Relaxed structures: Cs2TlGaCl3F3

In Cs2TlGaCl3F3, every Cl atom was replaced by Br or I. Each began in the structure of Cs2TlGaCl3F3, and the atoms and the lattice relaxed within its symmetry.

Cs2TlGaBr3F3 (R3m), held on the lattice of Cs2TlGaCl3F3, relaxed in PBE (GPAW):
{"group": "R3m", "cell": {"a": 7.182, "c": 17.825}, "sites": [["Br", "9b", 0.0135, 0.5068, 0.2565], ["Cs", "3a", 0, 0, 0.232], ["Cs", "3a", 0, 0, 0.7583], ["F", "9b", 0.0343, 0.5172, 0.7552], ["Ga", "3a", 0, 0, 0.4591], ["Tl", "3a", 0, 0, 0.0155]]}
